Tetragonal EuZnBr4 from first principles

The starting structure is that of SrZnCl4 (I41/a), with Sr replaced by Eu, and Cl replaced by Br.

VASP relaxed the atoms and the lattice in PBE+U, with PBE PAW potentials (Zn, Br, Eu), a 520 eV cutoff, Gaussian smearing of 0.05 eV, U = 6 eV on Eu f and 4×4×4 k-points along the computed cell's own vectors. The spins are collinear and spin–orbit coupling is left out, so no moment has an orbital part. An atom's moment is the part within a sphere round it, so the atoms' moments needn't add up to the cell's. In a test, a search of spin orders like the one below ended with antiparallel spins for three in four known antiferromagnets, and with parallel ones for seven in eight ferromagnets.

Computing times, on virtual CPUs of a shared server
Method | k-points | Work | Runs | Total CPU time
PBE+U (VASP) | 4×4×4 | 1 cell of 12 atoms, relaxed | 9 | 16 h
A total includes any relaxation, mostly from another method's geometry, and further runs for band edges, spin states, other properties or references, whose cells and meshes can differ.

The PBE+U formation energy is against the pure elements, each relaxed by the same method. It includes the fitted corrections of Wang et al. (2021) that the Materials Project uses: −0.534 eV for each Br. In a test on known compounds, such values lay typically 0.05 eV per atom from measured enthalpies, and over 0.18 in one case of ten. It doesn't show whether the crystal is stable against other compounds.

The crystal is tetragonal, I41/a (No. 88, origin choice 1), with a = 6.929 Å, c = 15.509 Å. These and the sites are of the conventional cell, and the computed one has 12 atoms.

Element | Site | Position | Spin moment in PBE+U (μB)
Zn | 4b | 0, 0, 1/2 | 0.00
Br | 16f | 0.2389, 0.1591, 0.1692 | −0.01
Eu | 4a | 0, 0, 0 | 6.74

Property | Method and value
Net spin moment of the 12-atom cell | PBE+U gives 14.00 μB
Formation energy | PBE+U gives −1.823 eV/atom
Volume | PBE+U gives 31.02 Å³ per atom

In PBE+U the state given has parallel spins, and a gap at the computed k-points. Its spins started with sizes of 7 μB on Eu. The crystal was first relaxed from a start with parallel spins, and two other patterns of signs were then tried at that geometry. The first state is the one given. The nearest other had antiparallel spins that cancel, and lay within 1 meV per atom of Eu of it, above or below. So small a difference leaves the true order open. The relaxation kept the symmetry of the atoms and their starting spins. Any distortions of under 0.02 Å were then averaged out.